Relaxed structures: Bi2O2Te

In Bi2O2Te, one Te atom in 5 was replaced by N, S or Cl. All runs used one cell of 25 atoms, in which the atoms and the lattice relaxed.

N substituting for Te in Bi2O2Te (I4/mmm), 1 in 5, relaxed in PBEsol:
{"group": "I4/m", "cell": {"a": 8.754, "c": 12.541}, "sites": [["Bi", "4e", 0, 0, 0.35], ["Bi", "16i", 0.0915, 0.7081, 0.1499], ["N", "2a", 0, 0, 0], ["O", "4d", 0, 0.5, 0.25], ["O", "16i", 0.1013, 0.1984, 0.2524], ["Te", "8h", 0.103, 0.6974, 0.5]]}

S substituting for Te in Bi2O2Te (I4/mmm), 1 in 5, relaxed in PBEsol:
25
Lattice="-3.9409 -7.881 0.0009 -7.8823 3.9407 -0.0005 5.9116 1.9708 -6.3098" pbc="T T T"
Te -2.026 -1.964 -6.295
Te 1.956 -2.008 -6.296
Te -1.984 2.015 -6.295
Te 1.997 1.976 -6.297
Bi -0.014 0.006 -4.405
Bi -0.052 -3.958 -4.323
Bi -3.918 -3.91 -4.322
Bi -3.979 0.044 -4.323
Bi -3.932 3.908 -4.323
O -0.027 -1.968 -3.163
O -1.988 0.018 -3.163
O 1.959 -0.006 -3.164
O -0.003 1.979 -3.164
O -5.904 -3.921 -3.131
O -1.985 -3.937 -3.118
O -7.884 -1.986 -3.13
O -3.968 -1.942 -3.13
O -5.949 -0.008 -3.131
O -3.956 1.976 -3.12
Bi -5.925 -1.964 -1.906
Bi -2.047 -5.973 -1.839
Bi -1.92 -1.889 -1.835
Bi -1.913 1.913 -1.837
Bi -5.999 2.042 -1.836
S -0.02 0.001 -0.432

Cl substituting for Te in Bi2O2Te (I4/mmm), 1 in 5, relaxed in PBEsol:
{"group": "I4/m", "cell": {"a": 8.886, "c": 12.476}, "sites": [["Bi", "4e", 0, 0, 0.3496], ["Bi", "16i", 0.1031, 0.6973, 0.1523], ["Cl", "2a", 0, 0, 0], ["O", "4d", 0, 0.5, 0.25], ["O", "16i", 0.0985, 0.2011, 0.2493], ["Te", "8h", 0.1016, 0.6982, 0.5]]}
